Relaxed structures: C5H5N3O

In C5H5N3O, every O atom was replaced by S, Se or Te. Each began in the structure of C5H5N3O, and the atoms and the lattice relaxed within its symmetry.

C5H5N3O (P-1), relaxed in HSE06+D3 (VASP):
{"group": "P-1", "cell": {"a": 5.127, "b": 5.68, "c": 9.849, "alpha": 97.63, "beta": 97.35, "gamma": 107.14}, "sites": [["C", "2i", 0.1493, 0.807, 0.3944], ["C", "2i", 0.238, 0.6157, 0.334], ["C", "2i", 0.284, 0.0605, 0.8745], ["C", "2i", 0.4262, 0.0796, 0.2842], ["C", "2i", 0.4865, 0.112, 0.7768], ["H", "2i", 0.0016, 0.2268, 0.5367], ["H", "2i", 0.0724, 0.2309, 0.9947], ["H", "2i", 0.1604, 0.4268, 0.3541], ["H", "2i", 0.2935, 0.4225, 0.9017], ["H", "2i", 0.4974, 0.7335, 0.7387], ["N", "2i", 0.2132, 0.2542, 0.9286], ["N", "2i", 0.2446, 0.0391, 0.3706], ["N", "2i", 0.4211, 0.6568, 0.2492], ["O", "2i", 0.1936, 0.8453, 0.8992]]}

C5H5N3O (P-1), relaxed in rVV10 (our DFT code):
{"group": "P-1", "cell": {"a": 5.096, "b": 5.659, "c": 9.772, "alpha": 97.45, "beta": 98.87, "gamma": 107.07}, "sites": [["C", "2i", 0.1473, 0.8065, 0.3971], ["C", "2i", 0.2363, 0.6133, 0.3362], ["C", "2i", 0.2855, 0.0585, 0.8735], ["C", "2i", 0.4261, 0.0832, 0.2869], ["C", "2i", 0.4873, 0.1106, 0.7752], ["H", "2i", 0.0044, 0.2278, 0.534], ["H", "2i", 0.0732, 0.2308, 0.9954], ["H", "2i", 0.1594, 0.4226, 0.3567], ["H", "2i", 0.2944, 0.4261, 0.9017], ["H", "2i", 0.4971, 0.7276, 0.7356], ["N", "2i", 0.2141, 0.2549, 0.9285], ["N", "2i", 0.2433, 0.0425, 0.3738], ["N", "2i", 0.42, 0.6542, 0.2506], ["O", "2i", 0.1943, 0.8402, 0.8986]]}

C5H5N3O (P-1), relaxed in r2SCAN+rVV10 (our DFT code):
{"group": "P-1", "cell": {"a": 5.028, "b": 5.658, "c": 9.72, "alpha": 97.36, "beta": 99.5, "gamma": 106.64}, "sites": [["C", "2i", 0.1483, 0.8074, 0.3954], ["C", "2i", 0.2376, 0.6153, 0.3341], ["C", "2i", 0.2862, 0.0588, 0.8744], ["C", "2i", 0.4239, 0.0814, 0.2853], ["C", "2i", 0.4884, 0.1109, 0.7767], ["H", "2i", 0.0022, 0.2266, 0.5353], ["H", "2i", 0.0745, 0.2299, 0.9961], ["H", "2i", 0.161, 0.4258, 0.354], ["H", "2i", 0.2956, 0.4232, 0.9033], ["H", "2i", 0.4997, 0.2692, 0.2628], ["N", "2i", 0.2153, 0.2539, 0.9298], ["N", "2i", 0.2423, 0.0409, 0.3721], ["N", "2i", 0.4201, 0.6561, 0.2485], ["O", "2i", 0.1952, 0.8429, 0.8984]]}

C5H5N3S (P-1), relaxed in HSE06+D3 (VASP) (doubtful: two programs disagree under rVV10):
{"group": "P-1", "cell": {"a": 5.904, "b": 7.42, "c": 7.487, "alpha": 83.25, "beta": 74.05, "gamma": 75.0}, "sites": [["C", "2i", 0.0194, 0.1589, 0.7044], ["C", "2i", 0.0692, 0.2419, 0.5106], ["C", "2i", 0.1091, 0.7001, 0.5863], ["C", "2i", 0.1672, 0.3815, 0.1618], ["C", "2i", 0.3453, 0.3268, 0.2596], ["H", "2i", 0.2016, 0.0388, 0.9004], ["H", "2i", 0.2092, 0.4376, 0.0192], ["H", "2i", 0.2935, 0.711, 0.5213], ["H", "2i", 0.3727, 0.1229, 0.692], ["H", "2i", 0.4706, 0.66, 0.8037], ["N", "2i", 0.0598, 0.6308, 0.761], ["N", "2i", 0.211, 0.1028, 0.7713], ["N", "2i", 0.2963, 0.2569, 0.4329], ["S", "2i", 0.2574, 0.859, 0.1768]]}

C5H5N3S (P-1), relaxed in rVV10 (our DFT code) (doubtful: two programs disagree under rVV10):
{"group": "P-1", "cell": {"a": 5.85, "b": 7.205, "c": 7.472, "alpha": 84.41, "beta": 74.04, "gamma": 75.75}, "sites": [["C", "2i", 0.0195, 0.1592, 0.703], ["C", "2i", 0.0704, 0.2426, 0.5087], ["C", "2i", 0.1104, 0.6988, 0.5884], ["C", "2i", 0.1718, 0.3843, 0.157], ["C", "2i", 0.3521, 0.3301, 0.2553], ["H", "2i", 0.2027, 0.0374, 0.9011], ["H", "2i", 0.2145, 0.4406, 0.0136], ["H", "2i", 0.298, 0.7101, 0.5232], ["H", "2i", 0.3799, 0.1215, 0.6912], ["H", "2i", 0.461, 0.6554, 0.8084], ["N", "2i", 0.0602, 0.6285, 0.7649], ["N", "2i", 0.2138, 0.1018, 0.7705], ["N", "2i", 0.3026, 0.2587, 0.43], ["S", "2i", 0.2646, 0.8579, 0.174]]}

C5H5N3S (P-1), relaxed in r2SCAN+D3(BJ) (our DFT code) (doubtful: two programs disagree under rVV10):
{"group": "P-1", "cell": {"a": 5.857, "b": 7.179, "c": 7.483, "alpha": 84.07, "beta": 74.07, "gamma": 74.73}, "sites": [["C", "2i", 0.0158, 0.1594, 0.7044], ["C", "2i", 0.0663, 0.2417, 0.5108], ["C", "2i", 0.1132, 0.7, 0.5868], ["C", "2i", 0.1664, 0.3822, 0.1619], ["C", "2i", 0.3458, 0.3273, 0.2603], ["H", "2i", 0.1995, 0.0389, 0.9011], ["H", "2i", 0.2089, 0.4389, 0.0197], ["H", "2i", 0.2992, 0.711, 0.5228], ["H", "2i", 0.373, 0.1217, 0.6923], ["H", "2i", 0.4688, 0.6588, 0.8022], ["N", "2i", 0.0631, 0.6303, 0.7617], ["N", "2i", 0.2094, 0.1025, 0.7716], ["N", "2i", 0.2963, 0.2567, 0.4336], ["S", "2i", 0.2655, 0.8569, 0.1748]]}

C5H5N3S (P-1), relaxed in r2SCAN+rVV10 (our DFT code):
{"group": "P-1", "cell": {"a": 5.851, "b": 7.121, "c": 7.477, "alpha": 84.3, "beta": 74.04, "gamma": 74.68}, "sites": [["C", "2i", 0.0151, 0.1594, 0.7043], ["C", "2i", 0.0658, 0.2417, 0.5107], ["C", "2i", 0.1139, 0.6998, 0.5869], ["C", "2i", 0.1663, 0.3825, 0.1618], ["C", "2i", 0.3458, 0.3275, 0.2603], ["H", "2i", 0.199, 0.0386, 0.9012], ["H", "2i", 0.2092, 0.4393, 0.0194], ["H", "2i", 0.3004, 0.7107, 0.5227], ["H", "2i", 0.373, 0.1212, 0.692], ["H", "2i", 0.4683, 0.6586, 0.8024], ["N", "2i", 0.0637, 0.6298, 0.7619], ["N", "2i", 0.2089, 0.1022, 0.7715], ["N", "2i", 0.2962, 0.2566, 0.4336], ["S", "2i", 0.2669, 0.8565, 0.1746]]}

C5H5N3Te (P-1), relaxed in rVV10 (our DFT code):
{"group": "P-1", "cell": {"a": 6.333, "b": 6.517, "c": 8.409, "alpha": 82.81, "beta": 84.39, "gamma": 79.23}, "sites": [["C", "2i", 0.0278, 0.6868, 0.8222], ["C", "2i", 0.0769, 0.6133, 0.3002], ["C", "2i", 0.0792, 0.5004, 0.7318], ["C", "2i", 0.1838, 0.1594, 0.5707], ["C", "2i", 0.3408, 0.2721, 0.6026], ["H", "2i", 0.184, 0.8849, 0.9223], ["H", "2i", 0.2239, 0.0225, 0.5037], ["H", "2i", 0.2462, 0.5663, 0.2592], ["H", "2i", 0.3497, 0.6837, 0.823], ["H", "2i", 0.4896, 0.7741, 0.4379], ["N", "2i", 0.0259, 0.7822, 0.3821], ["N", "2i", 0.1974, 0.7594, 0.8567], ["N", "2i", 0.2896, 0.4424, 0.6813], ["Te", "2i", 0.2838, 0.1689, 0.11]]}

C5H5N3Te (P-1), relaxed in r2SCAN+D3(BJ) (our DFT code):
{"group": "P-1", "cell": {"a": 6.332, "b": 6.623, "c": 8.285, "alpha": 84.35, "beta": 85.2, "gamma": 79.61}, "sites": [["C", "2i", 0.0272, 0.6877, 0.8198], ["C", "2i", 0.0766, 0.6136, 0.3006], ["C", "2i", 0.0776, 0.5019, 0.7291], ["C", "2i", 0.1812, 0.1626, 0.5702], ["C", "2i", 0.3362, 0.2776, 0.5995], ["H", "2i", 0.1835, 0.8883, 0.9151], ["H", "2i", 0.2212, 0.026, 0.5041], ["H", "2i", 0.244, 0.5686, 0.2583], ["H", "2i", 0.3454, 0.6901, 0.814], ["H", "2i", 0.4962, 0.7664, 0.4422], ["N", "2i", 0.0256, 0.7819, 0.381], ["N", "2i", 0.1958, 0.7634, 0.85], ["N", "2i", 0.285, 0.4468, 0.6771], ["Te", "2i", 0.2785, 0.1785, 0.1049]]}

C5H5N3Te (P-1), relaxed in r2SCAN+rVV10 (our DFT code):
{"group": "P-1", "cell": {"a": 6.321, "b": 6.603, "c": 8.235, "alpha": 83.9, "beta": 85.16, "gamma": 79.48}, "sites": [["C", "2i", 0.0273, 0.6881, 0.8195], ["C", "2i", 0.076, 0.6145, 0.2998], ["C", "2i", 0.0781, 0.5021, 0.7287], ["C", "2i", 0.1825, 0.1623, 0.5697], ["C", "2i", 0.3373, 0.2785, 0.5978], ["H", "2i", 0.1835, 0.8895, 0.9143], ["H", "2i", 0.2229, 0.0254, 0.5034], ["H", "2i", 0.2437, 0.5702, 0.2565], ["H", "2i", 0.3461, 0.6908, 0.813], ["H", "2i", 0.4947, 0.7647, 0.4451], ["N", "2i", 0.0246, 0.7831, 0.3805], ["N", "2i", 0.196, 0.7644, 0.8491], ["N", "2i", 0.2857, 0.4482, 0.6754], ["Te", "2i", 0.2792, 0.1782, 0.1044]]}
